Relaxed structures: Mg3CdZn4O8

Biaxial strain was applied to Mg3CdZn4O8 in the (001) plane. Positive strain is tensile. Indices refer to the conventional cell of the ordered crystal (Pm). The atoms and the rest of the lattice relaxed, so that the only stress is the imposed one.

Mg3CdZn4O8 (Pm), relaxed in PBE (VASP):
{"group": "Pm", "cell": {"a": 5.773, "b": 3.334, "c": 10.667, "beta": 90.03}, "sites": [["Cd", "1a", 0.6686, 0, 0.0023], ["Mg", "1a", 0.3275, 0, 0.252], ["Mg", "1b", 0.1654, 0.5, 0.9971], ["Mg", "1b", 0.8323, 0.5, 0.739], ["O", "1a", 0.3097, 0, 0.9374], ["O", "1a", 0.3293, 0, 0.4387], ["O", "1a", 0.6643, 0, 0.6889], ["O", "1a", 0.6663, 0, 0.2109], ["O", "1b", 0.167, 0.5, 0.6885], ["O", "1b", 0.1698, 0.5, 0.1881], ["O", "1b", 0.8347, 0.5, 0.4477], ["O", "1b", 0.8587, 0.5, 0.9229], ["Zn", "1a", 0.3321, 0, 0.7476], ["Zn", "1a", 0.6603, 0, 0.4997], ["Zn", "1b", 0.1712, 0.5, 0.5018], ["Zn", "1b", 0.8429, 0.5, 0.2585]]}

Mg3CdZn4O8 (Pm), -1.5% biaxial strain in the (001) plane, relaxed in PBE (VASP):
{"group": "Pm", "cell": {"a": 5.687, "b": 3.284, "c": 10.822, "beta": 90.02}, "sites": [["Cd", "1a", 0.6694, 0, 0.0057], ["Mg", "1a", 0.3268, 0, 0.2533], ["Mg", "1b", 0.1658, 0.5, 0.998], ["Mg", "1b", 0.832, 0.5, 0.7408], ["O", "1a", 0.3109, 0, 0.9353], ["O", "1a", 0.329, 0, 0.4369], ["O", "1a", 0.6644, 0, 0.6872], ["O", "1a", 0.6661, 0, 0.2097], ["O", "1b", 0.1665, 0.5, 0.6869], ["O", "1b", 0.1699, 0.5, 0.186], ["O", "1b", 0.8344, 0.5, 0.4456], ["O", "1b", 0.8584, 0.5, 0.9215], ["Zn", "1a", 0.3321, 0, 0.7493], ["Zn", "1a", 0.66, 0, 0.5015], ["Zn", "1b", 0.1708, 0.5, 0.5034], ["Zn", "1b", 0.8435, 0.5, 0.2602]]}

Mg3CdZn4O8 (Pm), +1.5% biaxial strain in the (001) plane, relaxed in PBE (VASP):
{"group": "Pm", "cell": {"a": 5.86, "b": 3.384, "c": 10.496, "beta": 90.06}, "sites": [["Cd", "1a", 0.6686, 0, 0.9987], ["Mg", "1a", 0.3277, 0, 0.2504], ["Mg", "1b", 0.165, 0.5, 0.996], ["Mg", "1b", 0.8328, 0.5, 0.7366], ["O", "1a", 0.3092, 0, 0.94], ["O", "1a", 0.3294, 0, 0.4404], ["O", "1a", 0.6641, 0, 0.6907], ["O", "1a", 0.6662, 0, 0.2123], ["O", "1b", 0.1679, 0.5, 0.6904], ["O", "1b", 0.1691, 0.5, 0.1902], ["O", "1b", 0.8348, 0.5, 0.4503], ["O", "1b", 0.8589, 0.5, 0.9243], ["Zn", "1a", 0.3323, 0, 0.7463], ["Zn", "1a", 0.6601, 0, 0.4976], ["Zn", "1b", 0.1718, 0.5, 0.5001], ["Zn", "1b", 0.842, 0.5, 0.257]]}

Mg3CdZn4O8 (Pm), +3% biaxial strain in the (001) plane, relaxed in PBE (VASP):
{"group": "Pm", "cell": {"a": 5.946, "b": 3.434, "c": 10.295, "beta": 90.12}, "sites": [["Cd", "1a", 0.6693, 0, 0.9949], ["Mg", "1a", 0.3277, 0, 0.2479], ["Mg", "1b", 0.1646, 0.5, 0.9941], ["Mg", "1b", 0.8331, 0.5, 0.7332], ["O", "1a", 0.3093, 0, 0.9433], ["O", "1a", 0.329, 0, 0.4419], ["O", "1a", 0.6635, 0, 0.6926], ["O", "1a", 0.6665, 0, 0.2144], ["O", "1b", 0.168, 0.5, 0.1923], ["O", "1b", 0.1691, 0.5, 0.6928], ["O", "1b", 0.8349, 0.5, 0.4541], ["O", "1b", 0.8588, 0.5, 0.9254], ["Zn", "1a", 0.3328, 0, 0.745], ["Zn", "1a", 0.6593, 0, 0.4952], ["Zn", "1b", 0.1726, 0.5, 0.4983], ["Zn", "1b", 0.8417, 0.5, 0.256]]}

Mg3CdZn4O8 (Pm), +3% biaxial strain in the (001) plane, other dimensions held, relaxed in PBE (VASP):
{"group": "Pm", "cell": {"a": 5.946, "b": 3.434, "c": 10.667, "beta": 90.03}, "sites": [["Cd", "1a", 0.6683, 0, 0.9983], ["Mg", "1a", 0.328, 0, 0.2513], ["Mg", "1b", 0.1647, 0.5, 0.9959], ["Mg", "1b", 0.8331, 0.5, 0.738], ["O", "1a", 0.3095, 0, 0.9389], ["O", "1a", 0.3301, 0, 0.4408], ["O", "1a", 0.6646, 0, 0.6905], ["O", "1a", 0.6663, 0, 0.2109], ["O", "1b", 0.1678, 0.5, 0.6898], ["O", "1b", 0.1689, 0.5, 0.1902], ["O", "1b", 0.8348, 0.5, 0.4493], ["O", "1b", 0.8582, 0.5, 0.9249], ["Zn", "1a", 0.3324, 0, 0.7461], ["Zn", "1a", 0.6609, 0, 0.4985], ["Zn", "1b", 0.1714, 0.5, 0.5006], ["Zn", "1b", 0.8411, 0.5, 0.2572]]}
